Relaxed structures: TaV5

Superlattices of TaV5 and TaNb5 were built with (11-20) interfaces. Each has n planes of V and then n of Nb, and n was varied. Indices refer to the conventional cell of the ordered crystal (P-3m1). On the cubic axes of the simpler crystal in which V and Ta aren't told apart, (11-20) is of the type {110}. Each stands free: its atoms and lattice relaxed, so the two kinds of layer share one in-plane lattice. The two pure crystals are given unstrained, in the same structure.

TaV5 (P-3m1), relaxed in PBEsol (GPAW):
{"group": "P-3m1", "cell": {"a": 4.276, "c": 5.26}, "sites": [["Ta", "1a", 0, 0, 0], ["V", "1b", 0, 0, 0.5], ["V", "2d", "1/3", "2/3", 0.18], ["V", "2d", "1/3", "2/3", 0.6624]]}

TaV5 (P-3m1), relaxed in SOGGA (VASP):
{"group": "P-3m1", "cell": {"a": 4.261, "c": 5.243}, "sites": [["Ta", "1a", 0, 0, 0], ["V", "1b", 0, 0, 0.5], ["V", "2d", "1/3", "2/3", 0.18], ["V", "2d", "1/3", "2/3", 0.6623]]}

Ta2Nb5V5 (P2/m), 1 + 1 superlattice, relaxed in PBEsol (GPAW):
{"group": "P2/m", "cell": {"a": 5.517, "b": 4.396, "c": 7.803, "beta": 90.38}, "sites": [["Nb", "1d", 0.5, 0, 0], ["Nb", "2m", 0.1722, 0, 0.6715], ["Nb", "2m", 0.3327, 0, 0.3307], ["Ta", "1a", 0, 0, 0], ["Ta", "1f", 0, 0.5, 0.5], ["V", "1h", 0.5, 0.5, 0.5], ["V", "2n", 0.1744, 0.5, 0.1605], ["V", "2n", 0.3274, 0.5, 0.8384]]}

Ta2Nb5V5 (P2/m), 1 + 1 superlattice, relaxed in SOGGA (VASP):
{"group": "P2/m", "cell": {"a": 5.506, "b": 4.383, "c": 7.786, "beta": 90.39}, "sites": [["Nb", "1d", 0.5, 0, 0], ["Nb", "2m", 0.1724, 0, 0.6717], ["Nb", "2m", 0.3325, 0, 0.3308], ["Ta", "1a", 0, 0, 0], ["Ta", "1f", 0, 0.5, 0.5], ["V", "1h", 0.5, 0.5, 0.5], ["V", "2n", 0.1741, 0.5, 0.1605], ["V", "2n", 0.3275, 0.5, 0.8383]]}

Ta2Nb5V5 (P2/c), 2 + 2 superlattice, relaxed in PBEsol (GPAW):
{"group": "P2/c", "cell": {"a": 5.477, "b": 8.887, "c": 7.759, "beta": 90.52}, "sites": [["Nb", "2f", 0.5, 0.3602, 0.25], ["Nb", "4g", 0.1711, 0.3654, 0.5831], ["Nb", "4g", 0.3314, 0.3632, 0.9172], ["Ta", "2e", 0, 0.1104, 0.75], ["Ta", "2e", 0, 0.3586, 0.25], ["V", "2f", 0.5, 0.1082, 0.75], ["V", "4g", 0.178, 0.1131, 0.0812], ["V", "4g", 0.3332, 0.1094, 0.4176]]}

Ta2Nb5V5 (P2/c), 2 + 2 superlattice, relaxed in SOGGA (VASP):
{"group": "P2/c", "cell": {"a": 5.469, "b": 8.854, "c": 7.742, "beta": 90.5}, "sites": [["Nb", "2f", 0.5, 0.3598, 0.25], ["Nb", "4g", 0.1711, 0.3654, 0.583], ["Nb", "4g", 0.3315, 0.363, 0.9171], ["Ta", "2e", 0, 0.1102, 0.75], ["Ta", "2e", 0, 0.358, 0.25], ["V", "2f", 0.5, 0.1081, 0.75], ["V", "4g", 0.178, 0.1129, 0.0811], ["V", "4g", 0.333, 0.1091, 0.4177]]}

TaNb5 (P-3m1), relaxed in r2SCAN (VASP):
{"group": "P-3m1", "cell": {"a": 4.67, "c": 5.729}, "sites": [["Nb", "1b", 0, 0, 0.5], ["Nb", "2d", "1/3", "2/3", 0.1723], ["Nb", "2d", "1/3", "2/3", 0.6743], ["Ta", "1a", 0, 0, 0]]}

TaNb5 (P-3m1), relaxed in SOGGA (VASP):
{"group": "P-3m1", "cell": {"a": 4.615, "c": 5.672}, "sites": [["Nb", "1b", 0, 0, 0.5], ["Nb", "2d", "1/3", "2/3", 0.1713], ["Nb", "2d", "1/3", "2/3", 0.6725], ["Ta", "1a", 0, 0, 0]]}
